In3B3N5P (P-6m2)

In3B3N5P was built from Al3B3N5P (P-6m2; itself made from BN by substitution) by replacing Al by In.

Method
rev-vdW-DF2: plane-wave DFT (VASP), gave the structure

Computing times, on virtual CPUs of a shared server
Method | k-points | One run
rev-vdW-DF2 (VASP) | 12×12×2 | 2.9 min on 4 CPUs
One run is the wall time to compute the 12-atom cell from scratch, at fixed geometry with those k-points, plus any analysis of its bands, orbitals and charges, which differs between methods.

A machine-learned potential finds that this structure, once disturbed, distorts and gains at least 752 meV per atom. The density of states is a broadened average over interpolated bands, and can be 20% or more from the value at the Fermi level itself. The formation energy's elemental references include orthorhombic P.

Structure
The crystal is hexagonal (P-6m2). Its primitive cell in fractional coordinates:
a, b, c = 3.228, 3.228, 19.177 Å; α, β, γ = 90°, 90°, 120°
B 0 0 0.3391
B 0 0 0.6609
B 0 0 0.5
N 0.6667 0.3333 0.8475
N 0.3333 0.6667 0
N 0.6667 0.3333 0.1525
N 0.3333 0.6667 0.3383
N 0.3333 0.6667 0.6617
In 0 0 0
In 0 0 0.8072
In 0 0 0.1928
P 0.6667 0.3333 0.5

Properties
Formation energy (eV/atom): rev-vdW-DF2 gives 0.845
Volume per atom (Å³): rev-vdW-DF2 gives 14.42
Density of states within 0.4 eV of E_F (states/eV per atom): rev-vdW-DF2 gives 0.26

It has no band gap in rev-vdW-DF2.

Stability
In rev-vdW-DF2 it is unstable against its elements.